Relaxed structures: Sb

Films of Sb with (0001) faces were cut to different thicknesses. Each has the bulk's composition, and bare surfaces. The in-plane lattice was held at the bulk's, and all atoms relaxed.

The (0001) surface of Sb (R-3m), 3.7 Å film, relaxed in PBEsol (VASP):
2
Lattice="4.3268 0 0 -2.1634 3.7471 0 0 0 14.5333" pbc="T T F"
Sb 0 0 6.494
Sb 0 2.498 8.04

The (0001) surface of Sb (R-3m), 7.4 Å film, relaxed in PBEsol (VASP):
4
Lattice="4.3268 0 0 -2.1634 3.7471 0 0 0 18.2177" pbc="T T F"
Sb 0 0 6.499
Sb 0 2.498 8.013
Sb 2.163 1.249 10.205
Sb 0 0 11.719

The (0001) surface of Sb (R-3m), 11.1 Å film, relaxed in PBEsol (VASP):
6
Lattice="4.3268 0 0 -2.1634 3.7471 0 0 0 21.902" pbc="T T F"
Sb 0 0 6.491
Sb 0 2.498 8.012
Sb 2.163 1.249 10.196
Sb 0 0 11.706
Sb 0 2.498 13.89
Sb 2.163 1.249 15.411

The (0001) surface of Sb (R-3m), 14.7 Å film, relaxed in PBEsol (VASP):
8
Lattice="4.3268 0 0 -2.1634 3.7471 0 0 0 25.5863" pbc="T T F"
Sb 0 0 6.485
Sb 0 2.498 8.007
Sb 2.163 1.249 10.189
Sb 0 0 11.708
Sb 0 2.498 13.878
Sb 2.163 1.249 15.397
Sb 0 0 17.58
Sb 0 2.498 19.101
